Relaxed structures: LiSbZr2O6

In LiSbZr2O6, every Sb atom was replaced by P, As or Bi. Each began in the structure of LiSbZr2O6, and the atoms and the lattice relaxed within its symmetry.

LiAsZr2O6 (P4/mmm), held on the lattice of LiSbZr2O6, relaxed in PBE (ABINIT):
{"group": "P4/mmm", "cell": {"a": 4.104, "c": 8.31}, "sites": [["As", "1b", 0, 0, 0.5], ["Li", "1a", 0, 0, 0], ["O", "1c", 0.5, 0.5, 0], ["O", "1d", 0.5, 0.5, 0.5], ["O", "4i", 0, 0.5, 0.2881], ["Zr", "2h", 0.5, 0.5, 0.2524]]}
